Relaxed structures: W4MoN5

One point defect at a time was put into W4MoN5: N vacancy (site 2 of 3); Mo vacancy; W vacancy (site 1 of 2). The perfect cell has 40 atoms. Its lattice was held, and the atoms relaxed.

W4MoN5 (P-6m2), relaxed in PBE (VASP):
{"group": "P-6m2", "cell": {"a": 2.871, "c": 14.503}, "sites": [["Mo", "1b", 0, 0, 0.5], ["N", "1e", "2/3", "1/3", 0], ["N", "2i", "2/3", "1/3", 0.2008], ["N", "2i", "2/3", "1/3", 0.3965], ["W", "2g", 0, 0, 0.1003], ["W", "2g", 0, 0, 0.3009]]}

A neutral N vacancy (site 2 of 3) in W4MoN5 (P-6m2), 40-atom cell, relaxed in PBE (VASP):
{"group": "P-6m2", "cell": {"a": 5.742, "c": 14.503}, "sites": [["Mo", "1f", "2/3", "1/3", 0.5], ["Mo", "3k", 0.1551, 0.3102, 0.5], ["N", "2g", 0, 0, 0.1945], ["N", "2g", 0, 0, 0.3899], ["N", "3j", 0.0044, 0.5022, 0], ["N", "6n", 0.0018, 0.5009, 0.3936], ["N", "6n", 0.5022, 0.0044, 0.1984], ["W", "2i", "2/3", "1/3", 0.0983], ["W", "2i", "2/3", "1/3", 0.2994], ["W", "6n", 0.1634, 0.3268, 0.0974], ["W", "6n", 0.1678, 0.3357, 0.2979]]}

A neutral Mo vacancy in W4MoN5 (P-6m2), 40-atom cell, relaxed in PBE (VASP):
{"group": "P-6m2", "cell": {"a": 5.742, "c": 14.503}, "sites": [["Mo", "3k", 0.1663, 0.3327, 0.5], ["N", "1a", 0, 0, 0], ["N", "2g", 0, 0, 0.2061], ["N", "2g", 0, 0, 0.4041], ["N", "3j", 0.0007, 0.5004, 0], ["N", "6n", 0.003, 0.5015, 0.3978], ["N", "6n", 0.5009, 0.0018, 0.205], ["W", "2i", "2/3", "1/3", 0.1035], ["W", "2i", "2/3", "1/3", 0.3099], ["W", "6n", 0.1685, 0.3369, 0.3028], ["W", "6n", 0.1699, 0.3398, 0.1011]]}

A neutral W vacancy (site 1 of 2) in W4MoN5 (P-6m2), 40-atom cell, relaxed in PBE (VASP):
{"group": "P3m1", "cell": {"a": 5.742, "c": 14.503}, "sites": [["Mo", "1a", 0, 0, 0.5102], ["Mo", "3d", 0.5168, 0.0336, 0.5001], ["N", "1b", "1/3", "2/3", 0.1946], ["N", "1b", "1/3", "2/3", 0.3889], ["N", "1b", "1/3", "2/3", 0.6118], ["N", "1b", "1/3", "2/3", 0.8061], ["N", "1b", "1/3", "2/3", 0.9946], ["N", "3d", 0.3277, 0.1638, 0.6108], ["N", "3d", 0.3316, 0.1658, 0.3904], ["N", "3d", 0.3329, 0.1664, 0.1966], ["N", "3d", 0.335, 0.1675, 0.0016], ["N", "3d", 0.3372, 0.1686, 0.8008], ["W", "1a", 0, 0, 0.0912], ["W", "1a", 0, 0, 0.297], ["W", "1a", 0, 0, 0.7117], ["W", "3d", 0.5001, 0.0003, 0.9003], ["W", "3d", 0.5016, 0.0033, 0.7027], ["W", "3d", 0.5017, 0.0034, 0.2973], ["W", "3d", 0.5029, 0.0058, 0.0976]]}
